Relaxed structures from a DFT study of Ge on Se's site in As2Se3 (P21/c)

They can include metastable forms and reference structures, such as a clean host or a free molecule. Learned potentials proposed many of the starting structures, and made any amorphous part.

A periodic cell (As48GeSe71, charge -1, atomic moments summing to 0.5 μB), relaxed in r2SCAN+rVV10:
120
Lattice="0.1042 9.9959 12.0943 -0.1042 9.9959 -12.0943 -12.9675 9.9959 -0.0064" pbc="T T T"
Se -6.46 15.904 -10.247
Se -1.973 11.283 -9.864
As -11.427 18.055 -9.229
As -3.714 12.648 -8.887
Ge -0.236 10.858 -8.078
Se -4.615 10.721 -7.708
Se -12.782 16.952 -7.52
Se -8.457 17.025 -7.533
Se -6.611 13.79 -7.287
Se -2.526 13.718 -7.134
As -10.324 21.769 -6.207
As -1.69 11.678 -6.144
As -6.107 11.759 -6.123
As -2.733 8.226 -5.937
As -11.415 18.233 -5.938
As -7.052 18.236 -5.928
Se -2.082 6.177 -4.871
Se -10.731 16.189 -4.885
Se -6.402 16.178 -4.884
Se -2.066 16.154 -4.889
Se -0.252 12.903 -4.603
Se -8.956 13.007 -4.591
Se -8.931 22.917 -4.554
Se -4.689 12.994 -4.545
Se -4.239 9.063 -4.205
Se -12.92 19.074 -4.213
Se -8.571 19.083 -4.215
Se -4.22 19.065 -4.2
As -4.819 6.949 -3.2
As -0.516 6.958 -3.199
As -0.495 16.935 -3.216
As -9.16 16.969 -3.214
As -4.829 16.952 -3.208
As -10.37 11.996 -2.864
As -1.688 11.964 -2.882
As -10.374 21.92 -2.855
As -6.066 11.981 -2.829
As -5.995 21.936 -2.809
Se -2.29 4.133 -1.963
Se -10.955 14.119 -1.89
Se -10.955 24.049 -1.875
Se -6.639 14.091 -1.82
Se -2.272 14.074 -1.846
Se -6.222 7.967 -1.476
Se -1.921 7.962 -1.469
Se -1.893 17.934 -1.481
Se -10.554 17.979 -1.481
Se -6.204 17.991 -1.474
Se -0.12 1.212 -1.178
Se -8.817 11.202 -1.183
Se -4.467 11.184 -1.184
Se -0.149 11.163 -1.178
Se -8.803 21.16 -1.176
Se -4.376 21.291 -1.088
As -3.73 3.391 -0.193
As -8.162 23.229 -0.156
As -8.164 13.244 -0.115
As -3.795 13.227 -0.138
As -12.444 13.258 -0.124
As -12.457 23.209 -0.143
As -4.832 6.739 0.133
As -0.519 6.734 0.136
As -4.817 16.744 0.123
As -0.505 16.662 0.103
As -9.137 16.766 0.117
As -9.185 26.738 0.14
Se -12.867 28.733 1.145
Se -8.521 8.806 1.166
Se -4.172 8.796 1.17
Se -12.826 18.788 1.168
Se -8.471 18.81 1.179
Se -4.116 18.782 1.181
Se -6.734 22.049 1.441
Se -6.739 12.008 1.457
Se -2.41 11.985 1.47
Se -11.049 12.079 1.457
Se -11.05 21.994 1.463
Se -2.025 15.814 1.811
Se -10.658 15.903 1.812
Se -6.34 15.893 1.834
Se -2.016 5.894 1.862
Se -10.68 25.911 1.864
As -6.947 8.032 2.834
As -2.615 8.012 2.849
As -2.564 17.945 2.843
As -11.247 18.01 2.831
As -6.905 18.008 2.847
As -8.127 13.024 3.195
As -3.812 12.999 3.198
As -12.411 13.12 3.211
As -12.461 23.005 3.182
As -8.127 23.032 3.183
Se -8.7 10.903 4.184
Se -4.401 10.883 4.199
Se -0.071 10.887 4.185
Se -8.716 20.914 4.186
Se -4.03 7.012 4.569
Se -4 16.941 4.567
Se -12.639 16.995 4.565
Se -8.321 17.002 4.57
Se -10.792 13.837 4.847
Se -6.556 13.789 4.88
Se -2.248 13.775 4.878
Se -10.905 23.793 4.861
As -5.92 11.728 5.919
As -1.578 11.722 5.913
As -10.229 21.748 5.907
As -2.614 8.217 6.167
As -11.254 18.226 6.169
As -6.928 18.222 6.185
Se -10.586 16.18 7.224
Se -6.298 16.166 7.234
Se -4.525 12.953 7.534
Se -0.173 12.952 7.499
Se -12.778 19.061 7.888
Se -8.441 19.082 7.901
As -9.042 16.972 8.909
As -1.58 11.962 9.238
Se -6.571 14.067 10.194
Se -10.468 17.974 10.621

A periodic cell (As48GeSe71, charge +1, atomic moments summing to 0.6 μB), relaxed in r2SCAN+rVV10:
120
Lattice="0.1042 9.9959 12.0943 -0.1042 9.9959 -12.0943 -12.9675 9.9959 -0.0064" pbc="T T T"
Se -2.467 12.038 -10.649
Se -6.442 15.893 -10.264
As -11.335 18.049 -9.255
As -3.894 13.028 -8.918
Se -4.446 10.916 -7.902
Ge -12.805 21.28 -7.562
Se -12.765 17.049 -7.541
Se -8.428 17.013 -7.536
Se -6.624 13.807 -7.253
Se -2.246 13.814 -7.289
As -5.997 11.756 -6.191
As -10.163 21.494 -6.099
As -1.804 11.851 -6.003
As -2.729 8.266 -5.916
As -11.358 18.226 -5.926
As -7.019 18.231 -5.941
Se -2.064 6.216 -4.882
Se -10.705 16.18 -4.879
Se -6.379 16.189 -4.876
Se -2.074 16.166 -4.862
Se -8.88 12.955 -4.648
Se -4.632 12.992 -4.564
Se -8.917 22.959 -4.585
Se -0.395 12.993 -4.425
Se -4.244 9.111 -4.196
Se -12.863 19.102 -4.21
Se -8.528 19.093 -4.216
Se -4.218 19.085 -4.215
As -4.819 6.986 -3.206
As -0.493 6.988 -3.209
As -9.136 16.976 -3.216
As -4.812 16.975 -3.203
As -0.49 16.953 -3.197
As -10.301 11.95 -2.938
As -5.984 21.959 -2.866
As -6.065 11.993 -2.839
As -10.336 21.97 -2.838
As -1.782 11.966 -2.707
Se -10.877 14.099 -2.01
Se -2.252 4.103 -1.897
Se -6.627 14.128 -1.866
Se -10.916 24.101 -1.876
Se -2.346 14.109 -1.773
Se -6.236 7.984 -1.484
Se -1.894 7.998 -1.478
Se -10.54 17.983 -1.489
Se -6.221 18.001 -1.487
Se -1.891 18.003 -1.484
Se -0.103 1.208 -1.246
Se -8.76 11.209 -1.215
Se -8.752 21.195 -1.188
Se -4.406 21.19 -1.198
Se -4.527 11.218 -1.138
Se -0.127 11.208 -1.123
As -12.377 13.281 -0.291
As -3.765 3.267 -0.181
As -8.17 13.285 -0.171
As -8.078 23.253 -0.16
As -3.866 13.267 -0.072
As -12.409 23.263 -0.129
As -4.83 6.766 0.113
As -0.504 6.759 0.118
As -9.134 16.766 0.113
As -4.832 16.773 0.12
As -0.507 16.808 0.146
As -9.152 26.747 0.111
Se -8.483 8.808 1.153
Se -4.178 8.813 1.169
Se -12.812 18.789 1.176
Se -8.502 18.814 1.171
Se -4.194 18.822 1.177
Se -12.787 28.856 1.174
Se -10.99 12.016 1.301
Se -6.683 22.027 1.44
Se -2.424 12.036 1.475
Se -6.782 12.077 1.464
Se -11.003 22.036 1.454
Se -2.038 5.907 1.825
Se -10.645 15.882 1.815
Se -6.341 15.916 1.84
Se -10.664 25.92 1.841
Se -2.021 15.942 1.858
As -6.914 8.016 2.826
As -2.605 8.025 2.833
As -12.516 13.062 2.827
As -11.241 17.986 2.833
As -6.929 18.032 2.839
As -2.628 18.052 2.851
As -3.809 13.033 3.212
As -8.138 13.058 3.222
As -12.427 23.032 3.173
As -8.096 23.032 3.166
Se -8.662 10.882 4.145
Se -8.68 20.903 4.136
Se -4.385 10.9 4.182
Se -0.041 10.908 4.158
Se -12.657 16.966 4.548
Se -4.006 7 4.561
Se -8.332 17.002 4.557
Se -4.019 17.032 4.577
Se -10.849 23.798 4.841
Se -6.555 13.796 4.885
Se -2.219 13.805 4.859
Se -11.282 13.432 4.957
As -5.873 11.737 5.914
As -1.557 11.744 5.879
As -10.194 21.733 5.859
As -11.265 18.209 6.137
As -2.606 8.218 6.163
As -6.95 18.238 6.162
Se -10.613 16.156 7.176
Se -6.279 16.196 7.214
Se -4.482 12.978 7.499
Se -0.163 12.973 7.476
Se -12.768 19.055 7.866
Se -8.482 19.058 7.879
As -9.045 16.931 8.868
As -1.585 11.97 9.19
Se -6.459 14.091 10.211
Se -10.443 17.964 10.594

A periodic cell (As24GeSe35, charge -2), relaxed in r2SCAN+rVV10:
60
Lattice="0 9.9959 0 0.1042 0 12.0943 12.9675 0 0.0064" pbc="T T T"
As 3.579 6.663 0.185
As 8.07 6.71 0.165
As 12.553 6.738 0.291
Se 4.324 8.752 1.156
Se 8.731 8.759 1.205
Se 12.78 8.944 1.237
Se 2.142 2.029 1.324
Se 10.645 1.902 1.439
Se 6.303 2.009 1.468
Se 1.971 5.962 1.772
Se 6.523 5.891 1.863
Se 10.946 5.861 1.936
As 5.888 8.026 2.817
As 10.278 7.977 2.898
As 0.646 2.976 3.011
As 1.32 8.571 3.058
As 9.299 2.915 3.2
As 4.864 3.003 3.175
Se 4.306 0.839 4.085
Ge 0.549 0.811 4.239
Se 8.562 0.843 4.197
Se 8.876 6.917 4.605
Se 4.5 7.024 4.564
Se 0.168 7.078 4.63
Se 10.943 3.534 4.844
Se 2.133 3.688 4.816
Se 6.493 3.801 4.788
As 2.521 1.464 5.669
As 11.618 1.442 5.852
As 7.055 1.777 5.91
As 10.289 8.14 6.196
As 5.946 8.206 6.173
As 1.599 8.182 6.264
Se 2.347 6.115 7.211
Se 6.584 6.159 7.244
Se 10.893 6.09 7.279
Se 12.876 2.785 7.475
Se 8.541 2.948 7.473
Se 4.476 3.193 7.561
Se 8.765 9.037 7.89
Se 4.442 9.053 7.892
Se 0.102 8.977 7.994
As 3.868 6.924 8.922
As 8.171 6.943 8.913
As 3.042 2.081 9.033
As 12.446 6.857 8.989
As 7.044 2.071 9.195
As 11.494 1.883 9.262
Se 10.879 4.016 10.238
Se 2.341 4.125 10.156
Se 6.683 4.156 10.339
Se 2.428 7.966 10.6
Se 6.776 7.935 10.66
Se 11.077 7.892 10.674
Se 4.486 1.206 10.83
Se 0.176 1.211 10.871
Se 8.635 1.153 10.865
As 5.037 3.24 11.936
As 9.332 3.158 11.935
As 0.857 3.298 11.878

A periodic cell (As48GeSe71, charge -2), relaxed in r2SCAN+rVV10:
120
Lattice="0.1042 9.9959 12.0943 -0.1042 9.9959 -12.0943 -12.9675 9.9959 -0.0064" pbc="T T T"
Se -2.45 11.948 -10.668
Se -6.517 15.916 -10.21
As -11.736 18.617 -9.048
As -3.76 12.946 -8.876
Se -4.469 10.844 -7.915
Ge -12.515 20.836 -7.858
Se -8.567 17.074 -7.504
Se -12.891 17.163 -7.439
Se -2.088 13.523 -7.24
Se -6.555 13.789 -7.245
As -10.524 21.445 -6.431
As -1.44 11.427 -6.218
As -5.933 11.739 -6.178
As -2.774 8.209 -5.894
As -7.1 18.253 -5.937
As -11.443 18.255 -5.819
Se -6.446 16.204 -4.868
Se -2.121 16.175 -4.858
Se -2.16 6.157 -4.815
Se -10.778 16.187 -4.834
Se -0.167 12.784 -4.621
Se -8.852 13.01 -4.645
Se -4.499 12.956 -4.612
Se -4.279 9.085 -4.168
Se -8.571 19.099 -4.181
Se -4.271 19.097 -4.22
Se -12.938 19.063 -4.065
As -4.909 6.986 -3.164
As -9.167 16.984 -3.191
As -4.843 16.984 -3.214
As -0.544 16.973 -3.169
As -0.588 6.924 -3.146
As -10.088 22.119 -3.017
As -10.242 11.995 -2.914
As -5.933 11.994 -2.877
As -6.062 22.095 -2.881
As -1.597 11.911 -2.849
Se -10.847 14.129 -1.971
Se -2.267 4.094 -1.851
Se -6.526 14.114 -1.893
Se -2.179 14.06 -1.886
Se -10.851 24.12 -1.835
Se -10.565 17.976 -1.45
Se -6.243 17.975 -1.467
Se -1.926 17.982 -1.466
Se -1.98 7.941 -1.415
Se -6.295 7.997 -1.423
Se -4.429 21.184 -1.257
Se -0.034 1.234 -1.248
Se -8.661 11.214 -1.249
Se -4.382 11.204 -1.191
Se -12.97 21.186 -1.197
Se -8.619 21.241 -1.225
As -12.317 13.284 -0.21
As -8.064 13.27 -0.174
As -3.701 13.256 -0.157
As -3.785 3.202 -0.139
As -12.345 23.259 -0.142
As -8.038 23.253 -0.102
As -9.152 16.749 0.131
As -4.836 16.741 0.123
As -4.902 6.75 0.164
As -0.564 6.71 0.162
As -0.392 16.807 0.244
As -9.418 26.633 0.189
Se -8.682 8.74 1.16
Se -4.231 8.799 1.213
Se -12.883 18.766 1.188
Se -8.517 18.807 1.178
Se -4.223 18.791 1.191
Se -10.873 12.07 1.31
Se -0.194 18.986 1.253
Se -6.679 12.049 1.425
Se -10.962 21.967 1.433
Se -2.34 12.009 1.457
Se -6.632 21.988 1.485
Se -10.671 15.89 1.838
Se -11.022 25.972 1.791
Se -2.064 5.874 1.895
Se -6.355 15.906 1.856
Se -2.007 15.908 1.893
As -7.092 8.054 2.811
As -11.289 17.995 2.843
As -2.662 7.996 2.872
As -6.948 18.025 2.853
As -2.672 18.005 2.883
As -12.323 13.02 3.052
As -12.346 23.013 3.14
As -8.128 13.01 3.179
As -3.761 13.014 3.179
As -8.034 23.011 3.187
Se -8.641 10.832 4.06
Se -4.398 10.925 4.199
Se 0.017 10.909 4.184
Se -8.66 20.904 4.185
Se -4.064 6.981 4.59
Se -12.663 16.973 4.578
Se -8.366 17.021 4.577
Se -4.081 16.968 4.618
Se -10.794 13.683 4.848
Se -6.509 13.84 4.79
Se -2.158 13.796 4.822
Se -10.784 23.847 4.8
As -5.939 11.818 5.917
As -1.525 11.751 5.883
As -10.185 21.79 5.88
As -2.653 8.22 6.168
As -11.277 18.225 6.171
As -6.992 18.257 6.198
Se -10.608 16.162 7.203
Se -6.4 16.205 7.275
Se -4.489 13.03 7.475
Se -0.157 13.002 7.486
Se -8.592 13.266 7.603
Se -12.81 19.068 7.867
Se -8.516 19.092 7.914
As -9.11 16.96 8.926
As -1.551 11.987 9.223
Se -6.346 14.178 10.364
Se -10.565 17.984 10.612

A periodic cell (As48GeSe71), relaxed in r2SCAN+rVV10:
120
Lattice="0.1042 9.9959 12.0943 -0.1042 9.9959 -12.0943 -12.9675 9.9959 -0.0064" pbc="T T T"
Se -2.652 11.982 -10.652
Se -6.455 15.882 -10.249
As -11.364 18.032 -9.254
As -4.076 12.886 -8.909
Ge -0.769 11.378 -8.317
Se -4.685 10.79 -7.92
Se -12.773 17.044 -7.518
Se -8.443 17 -7.522
Se -2.16 13.353 -7.391
Se -6.702 13.775 -7.214
As -6.094 11.713 -6.151
As -10.32 21.732 -6.213
As -2.733 8.221 -5.917
As -1.477 11.477 -5.926
As -11.356 18.231 -5.912
As -7.031 18.226 -5.933
Se -2.079 6.172 -4.858
Se -2.078 16.125 -4.905
Se -10.714 16.178 -4.869
Se -6.404 16.171 -4.876
Se -4.635 12.947 -4.615
Se -8.925 12.968 -4.603
Se -8.949 22.906 -4.562
Se -0.228 12.958 -4.488
Se -4.238 9.07 -4.193
Se -4.212 19.05 -4.207
Se -12.861 19.072 -4.178
Se -8.54 19.078 -4.214
As -4.837 6.955 -3.201
As -0.514 6.953 -3.19
As -4.815 16.937 -3.215
As -0.519 16.927 -3.218
As -9.13 16.965 -3.211
As -10.318 11.959 -2.867
As -6.003 11.973 -2.852
As -6.079 21.935 -2.882
As -1.7 12.03 -2.781
As -10.373 21.916 -2.834
Se -10.894 14.094 -1.911
Se -6.586 14.088 -1.863
Se -10.935 24.054 -1.854
Se -2.312 4.079 -1.841
Se -2.286 14.147 -1.78
Se -6.235 7.972 -1.472
Se -1.913 7.961 -1.461
Se -10.533 17.982 -1.488
Se -6.207 17.961 -1.485
Se -1.914 17.966 -1.488
Se -0.088 1.207 -1.154
Se -8.727 11.187 -1.211
Se -4.414 11.202 -1.187
Se -8.778 21.162 -1.172
Se -4.51 21.18 -1.201
Se -0.145 11.191 -1.122
As -3.914 3.267 -0.193
As -8.105 13.24 -0.142
As -3.811 13.249 -0.097
As -12.352 13.255 -0.137
As -12.434 23.238 -0.104
As -8.16 23.235 -0.148
As -4.84 6.736 0.122
As -0.517 6.719 0.137
As -4.827 16.721 0.121
As -9.104 16.783 0.1
As -0.516 16.757 0.123
As -9.16 26.74 0.125
Se -8.501 8.795 1.177
Se -4.196 8.783 1.184
Se -12.848 18.771 1.182
Se -8.46 18.823 1.178
Se -4.189 18.779 1.17
Se -12.847 28.812 1.19
Se -10.911 12.041 1.412
Se -6.702 11.998 1.446
Se -2.404 12.004 1.481
Se -11.043 21.997 1.489
Se -6.74 22.023 1.46
Se -2.043 5.87 1.846
Se -10.616 15.913 1.793
Se -6.341 15.879 1.84
Se -2.011 15.896 1.849
Se -10.67 25.907 1.855
As -6.928 8.005 2.843
As -2.624 7.98 2.847
As -11.24 18.007 2.823
As -6.912 17.998 2.846
As -2.619 18.01 2.848
As -12.193 13.277 3.084
As -8.1 13.017 3.18
As -3.804 13.003 3.215
As -12.466 22.997 3.21
As -8.162 23.016 3.19
Se -8.694 10.889 4.169
Se -4.386 10.878 4.194
Se -0.079 10.881 4.212
Se -8.751 20.891 4.171
Se -4.021 6.947 4.572
Se -12.635 16.991 4.556
Se -8.339 16.998 4.568
Se -4.018 16.984 4.575
Se -10.72 13.833 4.864
Se -6.537 13.776 4.867
Se -2.224 13.778 4.884
Se -10.892 23.789 4.872
As -5.904 11.718 5.91
As -1.589 11.725 5.94
As -10.238 21.734 5.915
As -2.621 8.19 6.153
As -11.269 18.23 6.166
As -6.948 18.226 6.17
Se -10.621 16.186 7.237
Se -6.312 16.175 7.227
Se -4.521 12.941 7.519
Se -0.191 12.955 7.538
Se -12.803 19.05 7.882
Se -8.449 19.081 7.896
As -9.048 16.97 8.9
As -1.579 11.958 9.285
Se -6.561 14.068 10.201
Se -10.456 17.977 10.628

A periodic cell (As24GeSe35), relaxed in r2SCAN+rVV10:
60
Lattice="0 9.9959 0 0.1042 0 12.0943 12.9675 0 0.0064" pbc="T T T"
As 3.788 6.758 0.125
As 8.12 6.786 0.123
As 12.445 6.834 0.165
Se 4.447 8.818 1.163
Se 8.757 8.839 1.176
Se 0.146 8.887 1.212
Se 1.998 2.012 1.442
Se 6.239 2.059 1.442
Se 10.521 2.051 1.489
Se 2.259 5.923 1.809
Se 6.612 5.925 1.834
Se 10.932 5.956 1.867
As 6.013 8.037 2.832
As 1.694 8.045 2.868
As 10.31 8.059 2.861
As 4.856 3.099 3.15
As 0.512 2.835 3.181
As 9.21 3.07 3.28
Se 4.221 0.968 4.119
Se 8.552 0.929 4.185
Se 0.274 6.977 4.543
Ge 0.508 0.737 4.622
Se 4.619 7.011 4.552
Se 8.941 7.01 4.578
Se 1.979 3.971 4.741
Se 10.843 3.734 4.901
Se 6.375 3.819 4.883
As 2.659 1.928 5.698
As 7.054 1.756 5.906
As 11.528 1.679 6.013
As 1.687 8.176 6.15
As 6.01 8.229 6.164
As 10.351 8.232 6.177
Se 2.334 6.114 7.224
Se 6.698 6.187 7.213
Se 10.992 6.183 7.24
Se 4.002 2.845 7.507
Se 8.45 2.968 7.514
Se 12.806 2.963 7.625
Se 4.465 9.032 7.866
Se 0.202 9.055 7.883
Se 8.839 9.091 7.887
As 3.906 6.913 8.881
As 8.245 6.982 8.897
As 12.546 6.955 8.923
As 7.054 1.954 9.226
As 2.616 1.882 9.284
As 11.33 2.026 9.319
Se 2.116 4.054 10.215
Se 6.396 4.072 10.173
Se 10.759 4.146 10.323
Se 2.498 7.953 10.588
Se 6.825 7.995 10.603
Se 11.151 8.022 10.621
Se 4.285 1.142 10.887
Se 8.599 1.221 10.939
Se 12.877 1.211 10.99
As 4.901 3.227 11.905
As 0.662 3.252 12.006
As 9.219 3.281 12.003

A periodic cell (As24GeSe35, charge +2), relaxed in r2SCAN+rVV10:
60
Lattice="0 9.9959 0 0.1042 0 12.0943 12.9675 0 0.0064" pbc="T T T"
As 3.862 6.852 0.109
As 8.123 6.725 0.172
As 12.481 6.792 0.193
Se 8.775 8.748 1.234
Se 0.124 8.861 1.236
Se 4.531 8.863 1.202
Se 1.918 2.141 1.447
Se 6.21 2.001 1.517
Se 10.55 1.69 1.777
Se 2.379 6.021 1.846
Se 6.566 5.881 1.861
Se 10.944 5.881 1.869
As 6.037 7.997 2.895
As 10.333 7.961 2.908
As 1.73 8.106 2.883
As 0.764 3.634 2.952
As 8.805 2.853 3.204
As 4.838 3.065 3.231
Ge 12.028 2.059 3.696
Se 4.242 0.932 4.187
Se 8.393 0.768 4.305
Se 8.93 6.934 4.619
Se 4.599 7 4.598
Se 0.329 7.063 4.585
Se 6.505 3.776 4.878
Se 10.518 3.766 4.857
Se 2.068 3.851 4.928
As 2.718 1.724 5.884
As 11.08 1.65 5.996
As 6.909 1.689 6.018
As 10.355 8.14 6.214
As 6.036 8.176 6.206
As 1.702 8.251 6.226
Se 6.656 6.126 7.274
Se 11.036 6.103 7.259
Se 2.366 6.204 7.261
Se 12.701 2.764 7.451
Se 4.096 2.938 7.501
Se 8.395 2.873 7.59
Se 0.152 9.047 7.932
Se 8.849 9.012 7.928
Se 4.549 9.085 7.913
As 8.242 6.908 8.928
As 12.594 6.919 8.938
As 3.927 6.991 8.93
As 2.721 1.946 9.249
As 11.335 1.822 9.263
As 7.124 1.815 9.358
Se 10.748 4.022 10.157
Se 2.112 4.092 10.159
Se 6.785 4.004 10.433
Se 11.162 7.926 10.649
Se 2.525 8.044 10.63
Se 6.867 7.968 10.645
Se 4.335 1.243 10.927
Se 12.947 1.152 10.935
Se 8.73 1.101 11.029
As 9.176 3.345 11.804
As 0.598 3.261 11.869
As 4.987 3.279 11.996

A periodic cell (As24GeSe35, charge +2), relaxed in r2SCAN+rVV10:
60
Lattice="0 9.9959 0 0.1042 0 12.0943 12.9675 0 0.0064" pbc="T T T"
As 12.414 6.741 0.211
As 8.094 6.78 0.17
Se 8.74 8.841 1.204
Se 4.39 8.862 1.236
Se 0.202 8.764 1.25
Se 2.1 2.3 1.36
Se 10.512 2.061 1.469
Se 6.199 2.169 1.466
Se 6.565 5.946 1.878
Se 10.848 5.918 1.894
Se 2.607 5.884 2.039
As 0.992 3.983 2.616
As 10.275 8.04 2.893
As 6.034 8.062 2.888
As 1.67 7.955 2.966
As 9.121 2.998 3.2
As 4.876 3.132 3.264
Ge 12.611 1.887 3.978
Se 4.3 0.933 4.109
Se 8.589 0.888 4.211
Se 0.211 6.938 4.609
Se 4.65 7.046 4.611
Se 8.889 6.986 4.608
Se 10.935 3.635 4.808
Se 6.472 3.808 4.933
Se 1.521 3.402 4.955
As 2.841 1.482 5.907
As 7.089 1.727 5.95
As 11.341 1.6 6.137
As 1.638 8.136 6.207
As 10.298 8.181 6.23
As 6.049 8.255 6.215
Se 2.348 6.083 7.19
Se 10.908 6.108 7.271
Se 6.666 6.189 7.254
Se 4.1 2.861 7.428
Se 8.47 2.95 7.562
Se 12.725 2.813 7.678
Se 4.46 9.047 7.893
Se 0.166 8.963 7.951
Se 8.822 9.056 7.961
As 3.926 6.891 8.837
As 12.509 6.847 8.933
As 8.192 6.948 8.957
As 2.709 1.885 9.207
As 7.005 1.974 9.249
As 11.297 1.864 9.407
Se 2.079 4.061 10.039
Se 6.449 4.122 10.189
Se 10.768 4.033 10.311
Se 2.551 7.957 10.589
Se 11.162 7.928 10.669
Se 6.757 7.997 10.667
Se 4.295 1.235 10.913
Se 12.948 1.117 11.024
Se 8.522 1.205 10.976
As 0.63 3.266 11.807
As 4.904 3.342 11.901
As 9.169 3.278 11.981
As 4.112 6.902 12.084

A periodic cell (As24GeSe35, charge +2), relaxed in r2SCAN+rVV10:
60
Lattice="0 9.9959 0 0.1042 0 12.0943 12.9675 0 0.0064" pbc="T T T"
As 3.943 6.837 0.037
As 8.151 6.793 0.135
As 12.487 6.784 0.171
Se 0.22 8.813 1.232
Se 4.459 8.848 1.179
Se 8.806 8.845 1.178
Se 2.067 2.165 1.345
Se 10.475 2.085 1.457
Se 6.178 2.16 1.47
Se 6.624 5.94 1.838
Se 10.923 5.928 1.848
Se 2.506 5.895 1.91
As 0.887 3.734 2.661
As 6.072 8.053 2.84
As 1.732 7.971 2.903
As 10.343 8.038 2.86
As 9.093 3.039 3.183
As 4.835 3.126 3.257
Ge 12.558 1.87 4.012
Se 4.29 0.909 4.084
Se 8.599 0.927 4.207
Se 0.288 6.938 4.561
Se 4.684 7.028 4.563
Se 8.952 6.996 4.577
Se 10.925 3.716 4.778
Se 6.429 3.819 4.922
Se 1.524 3.344 4.992
As 2.857 1.414 5.919
As 7.071 1.739 5.934
As 11.209 1.73 6.178
As 1.708 8.133 6.159
As 6.077 8.238 6.173
As 10.37 8.199 6.185
Se 2.406 6.094 7.176
Se 10.993 6.137 7.236
Se 6.728 6.194 7.23
Se 4.092 2.846 7.416
Se 8.455 2.974 7.544
Se 12.667 2.861 7.698
Se 0.235 8.98 7.898
Se 4.507 9.044 7.866
Se 8.884 9.072 7.91
As 3.964 6.904 8.85
As 12.58 6.882 8.911
As 8.265 6.973 8.924
As 2.713 1.874 9.201
As 6.991 1.975 9.242
As 11.248 1.883 9.427
Se 2.094 4.048 10.052
Se 6.428 4.13 10.176
Se 10.729 4.064 10.305
Se 2.557 7.954 10.573
Se 6.842 8.008 10.623
Se 11.214 7.961 10.631
Se 4.302 1.216 10.894
Se 12.915 1.123 11.007
Se 8.495 1.215 10.977
As 0.643 3.252 11.813
As 4.899 3.328 11.888
As 9.132 3.306 11.967

A periodic cell (As24GeSe35, charge -1, atomic moments summing to 0.5 μB), relaxed in r2SCAN+rVV10:
60
Lattice="0 9.9959 0 0.1042 0 12.0943 12.9675 0 0.0064" pbc="T T T"
As 8.112 6.789 0.149
As 3.702 6.802 0.163
As 12.468 6.856 0.186
Se 8.766 8.841 1.197
Se 4.42 8.861 1.172
Se 12.961 8.959 1.263
Se 2.033 2.138 1.377
Se 10.568 2.035 1.467
Se 6.233 2.125 1.456
Se 2.16 6.046 1.846
Se 6.579 5.961 1.855
Se 10.946 5.959 1.876
As 5.979 8.082 2.843
As 10.311 8.056 2.896
As 1.566 8.241 2.931
As 0.534 3 3.112
As 9.212 3.042 3.236
As 4.804 3.111 3.173
Se 4.24 0.951 4.095
Se 8.496 0.923 4.162
Ge 0.413 0.793 4.263
Se 0.257 7.036 4.604
Se 8.913 6.995 4.598
Se 4.575 7.069 4.568
Se 2.022 3.815 4.841
Se 10.821 3.649 4.896
Se 6.371 3.85 4.861
As 2.652 1.692 5.786
As 11.561 1.556 5.891
As 7.017 1.79 5.892
As 10.318 8.22 6.197
As 1.652 8.26 6.199
As 6 8.259 6.181
Se 2.361 6.201 7.212
Se 6.642 6.207 7.24
Se 10.968 6.168 7.262
Se 12.826 2.881 7.512
Se 4.158 3.039 7.476
Se 8.457 2.974 7.485
Se 0.148 9.083 7.926
Se 4.498 9.116 7.899
Se 8.813 9.103 7.903
As 3.889 7 8.908
As 8.222 6.989 8.906
As 12.522 6.965 8.939
As 2.776 2.03 9.164
As 7.015 2.037 9.212
As 11.397 1.971 9.252
Se 2.184 4.149 10.152
Se 10.775 4.101 10.23
Se 6.502 4.156 10.234
Se 2.469 8.044 10.605
Se 6.818 8.001 10.631
Se 11.127 8.023 10.637
Se 8.57 1.231 10.912
Se 4.33 1.267 10.88
Se 12.979 1.282 10.942
As 4.934 3.325 11.93
As 0.713 3.355 11.929
As 9.264 3.268 11.954

A periodic cell (As24GeSe35, charge +2), relaxed in HSE06:
60
Lattice="0 9.9959 0 0.1042 0 12.0943 12.9675 0 0.0064" pbc="T T T"
As 3.81 6.702 0.097
As 8.048 6.726 0.116
As 12.44 6.764 0.149
Se 4.353 8.789 1.148
Se 8.771 8.787 1.139
Se 0.219 8.851 1.228
Se 6.301 1.936 1.494
Se 10.623 2.006 1.531
Se 1.609 1.973 1.752
Se 11.007 5.845 1.84
Se 2.302 5.904 1.846
Se 6.534 5.973 1.85
As 10.12 7.81 2.817
As 2.042 8.068 2.774
As 5.94 8.077 2.841
As 4.914 2.972 3.192
As 9.117 2.969 3.192
As 0.431 3.279 3.477
Ge 12.049 9.4 3.467
Se 8.584 0.877 4.227
Se 4.267 0.944 4.303
Se 0.319 7.345 4.496
Se 4.56 7.08 4.57
Se 8.835 7.025 4.663
Se 2.262 3.945 4.836
Se 6.451 3.776 4.864
Se 10.546 3.876 4.902
As 12.047 2.092 5.384
As 7.092 1.748 5.937
As 2.784 1.925 5.972
As 10.299 8.25 6.229
As 5.94 8.302 6.196
As 1.711 8.418 6.314
Se 6.669 6.239 7.164
Se 10.981 6.206 7.241
Se 2.246 6.268 7.177
Se 12.942 3.125 7.429
Se 8.501 2.917 7.542
Se 4.157 3.028 7.624
Se 0.091 9.107 7.943
Se 4.438 9.051 7.932
Se 8.812 9.083 7.912
As 3.837 6.919 8.86
As 8.211 6.952 8.867
As 12.548 6.959 8.907
As 11.498 2.006 9.091
As 7.128 1.931 9.271
As 2.737 2.021 9.332
Se 10.884 4.048 10.205
Se 6.558 4.012 10.315
Se 2.148 4.061 10.461
Se 2.498 7.913 10.619
Se 6.815 7.944 10.595
Se 11.145 7.929 10.658
Se 8.771 1.137 10.86
Se 4.319 1.184 10.935
Se 12.959 1.186 10.853
As 9.387 3.167 11.908
As 5.03 3.176 12.007
As 0.514 3.173 12.056
